Trigonal CaMgTe2 from first principles

The starting structure is that of MgTe (P6_3mc), with 1/2 of the Mg replaced by Ca in one ordered arrangement.

The geometry is from PBEsol (GPAW, 550 eV cutoff) under symmetry constraints. Single-point runs followed with the hybrid HSE06 (VASP) and LAK (VASP). Values from the machine-learned potential PET-OMAD-S follow a separate relaxation.

Computing times, on virtual CPUs of a shared server
Method | k-points | One run
PBEsol (GPAW) | 7×7×4 | 56 s on 2 CPUs
LAK (VASP) | 7×7×4 | not given
HSE06 (VASP) | 4×4×2 | not given
PET-OMAD-S | n/a | under 1 s on 1 CPU
One run is the wall time to compute the 4-atom cell from scratch, at fixed geometry with those k-points, plus any analysis of its bands, orbitals and charges, which differs between methods.

Spin-orbit coupling is left out of the properties listed below, though the crystal holds Te.

Property | Method and value
Band gap (eV) | PBEsol gives 2.27, HSE06 gives 3.12, LAK gives 3.06
Formation energy (eV/atom) | PBEsol gives −1.047, PET-OMAD-S gives −1.061
Volume per atom (Å³) | PBEsol gives 38.05, PET-OMAD-S gives 38.06
Bulk modulus (GPa) | PBEsol gives 30, PET-OMAD-S gives 27
Harmonic-mean electron mass (m_e) | PBEsol gives 0.210, LAK gives 0.242
Shear modulus (GPa) | PBEsol gives 5, PET-OMAD-S gives 5

In PBEsol the gap is nearly direct; the valence edge is mainly Te p; the conduction edge is mainly Te s and Mg s. Local-orbital PBE in the program CP2K has no result, as it failed a test of convergence.

At 0 K, PBEsol finds no imaginary vibration at the zone centre.

{"space_group": "P3m1 (No. 156)", "abc_angstrom": [4.736, 4.736, 7.834], "angles": [90, 90, 120], "sites": [["Mg", "1c", 0.6667, 0.3333, 0.4967], ["Ca", "1b", 0.3333, 0.6667, 0.0005], ["Te", "1b", 0.3333, 0.6667, 0.3919], ["Te", "1c", 0.6667, 0.3333, 0.8509]]}

Ca has 4 Te at 2.98 to 3.07 Å; Mg has 4 Te at 2.77 to 2.85 Å.